Relaxed structures: BaFeO3

In BaFeO3, one O atom in 24 was replaced by B or Cl. All runs used one cell of 40 atoms, in which the atoms and the lattice relaxed.

B substituting for O in BaFeO3 (Pm-3m), 1 in 24, spin-polarized, relaxed in r2SCAN:
40
Lattice="7.8059 -0.0986 -0.0873 -0.0957 8.2135 0.132 -0.0822 0.1283 8.4592" pbc="T T T"
O 2.018 6.102 0.184
O 6.076 1.841 0.671
B 6.738 1.03 1.62
Fe 5.906 6.086 1.852
O 0.25 1.396 2.04
O 0.109 6.18 2.038
O 3.705 1.562 2.12
O 1.953 4.004 2.128
Fe 1.976 6.001 2.088
O 3.893 6.178 2.081
O 6.042 8.064 2.135
O 5.924 4.157 2.177
Fe 5.314 2.456 2.385
Fe 1.962 2.199 2.471
O 1.935 6.315 3.852
O 5.61 2.272 4.13
O 1.921 2.087 4.34
Ba -0.046 4.305 4.361
Ba 3.811 4.36 4.387
Ba 3.889 8.134 4.431
Ba -0.067 8.155 4.505
O 5.825 6.157 4.568
Fe 5.821 2.104 6.121
O 7.695 2.1 6.17
O 5.848 0.294 6.285
Fe 1.945 2.273 6.348
O 3.963 2.145 6.357
O 5.826 3.997 6.446
O 1.923 4.288 6.387
Fe 5.815 5.962 6.404
O 1.938 7.982 6.389
O 3.805 6.132 6.464
O 0.045 6.159 6.481
Fe 1.934 6.183 6.601
O 1.913 2.065 8.151
Ba 0.039 8.189 8.23
Ba 3.964 0.09 8.296
Ba 3.799 4.146 8.421
O 5.807 6.167 8.4
Ba -0.022 4.119 8.505

B substituting for O in BaFeO3 (Pm-3m), 1 in 24, spin-polarized, relaxed in PBEsol:
40
Lattice="7.9152 -0.089 -0.0689 -0.0901 7.9847 0.0856 -0.0697 0.0856 7.9277" pbc="T T T"
O 2.03 1.863 0.116
O 2.027 5.918 0.118
O 6.126 1.82 0.367
B 6.781 1.087 1.381
O 0.109 1.574 1.915
O 6.072 7.909 1.923
O 3.799 1.922 1.972
Fe 1.988 2.079 1.971
O 1.922 3.928 2.007
O 5.924 4.091 2.003
Fe 2.006 5.771 2.015
Fe 6.094 5.938 1.972
O 0.122 6.026 2.014
O 3.797 6.06 2.026
Fe 5.506 2.38 2.243
O 1.96 1.919 3.814
O 5.852 2.078 3.939
O 1.954 6.018 3.898
O 5.936 5.958 4.006
Ba 0.005 4.033 4.073
Ba 3.875 4.083 4.089
Ba 3.937 7.929 4.085
Ba -0.048 7.962 4.144
O 5.973 0.105 5.897
Fe 5.954 1.971 5.88
O -0.01 2.027 5.965
Fe 2.011 2 5.965
O 3.991 1.994 5.991
O 5.924 3.847 6.005
O 1.972 4.028 5.969
O -0.015 5.95 5.973
Fe 5.909 5.897 5.952
Fe 1.971 5.975 5.958
O 3.951 5.97 5.972
O 1.977 7.92 5.972
Ba 0.09 7.821 7.742
Ba -0.019 4.021 7.918
Ba 3.895 4.059 7.883
O 5.927 5.97 7.894
Ba 3.951 7.954 7.907

Cl substituting for O in BaFeO3 (Pm-3m), 1 in 24, spin-polarized, relaxed in r2SCAN:
{"group": "P4mm", "cell": {"a": 7.879, "c": 8.407}, "sites": [["Ba", "4d", 0.2522, 0.2522, 0.501], ["Ba", "4d", 0.2628, 0.2628, 0.9981], ["Cl", "1a", 0, 0, 0.0082], ["Fe", "1a", 0, 0, 0.2805], ["Fe", "1a", 0, 0, 0.7236], ["Fe", "1b", 0.5, 0.5, 0.2585], ["Fe", "1b", 0.5, 0.5, 0.7246], ["Fe", "2c", 0, 0.5, 0.2741], ["Fe", "2c", 0, 0.5, 0.7424], ["O", "1a", 0, 0, 0.4935], ["O", "1b", 0.5, 0.5, 0.0461], ["O", "1b", 0.5, 0.5, 0.4795], ["O", "2c", 0, 0.5, 0.5196], ["O", "2c", 0, 0.5, 0.9527], ["O", "4e", 0, 0.2398, 0.7379], ["O", "4e", 0, 0.2604, 0.2591], ["O", "4f", 0.2378, 0.5, 0.2547], ["O", "4f", 0.2638, 0.5, 0.7444]]}

Cl substituting for O in BaFeO3 (Pm-3m), 1 in 24, spin-polarized, relaxed in PBEsol:
{"group": "P4mm", "cell": {"a": 7.76, "c": 8.249}, "sites": [["Ba", "4d", 0.251, 0.251, 0.5004], ["Ba", "4d", 0.2617, 0.2617, 0.9981], ["Cl", "1a", 0, 0, 0.0011], ["Fe", "1a", 0, 0, 0.2753], ["Fe", "1a", 0, 0, 0.7204], ["Fe", "1b", 0.5, 0.5, 0.2566], ["Fe", "1b", 0.5, 0.5, 0.7256], ["Fe", "2c", 0, 0.5, 0.272], ["Fe", "2c", 0, 0.5, 0.745], ["O", "1a", 0, 0, 0.4985], ["O", "1b", 0.5, 0.5, 0.0401], ["O", "1b", 0.5, 0.5, 0.4825], ["O", "2c", 0, 0.5, 0.513], ["O", "2c", 0, 0.5, 0.9628], ["O", "4e", 0, 0.2466, 0.7399], ["O", "4e", 0, 0.2507, 0.2592], ["O", "4f", 0.2412, 0.5, 0.2539], ["O", "4f", 0.259, 0.5, 0.7451]]}
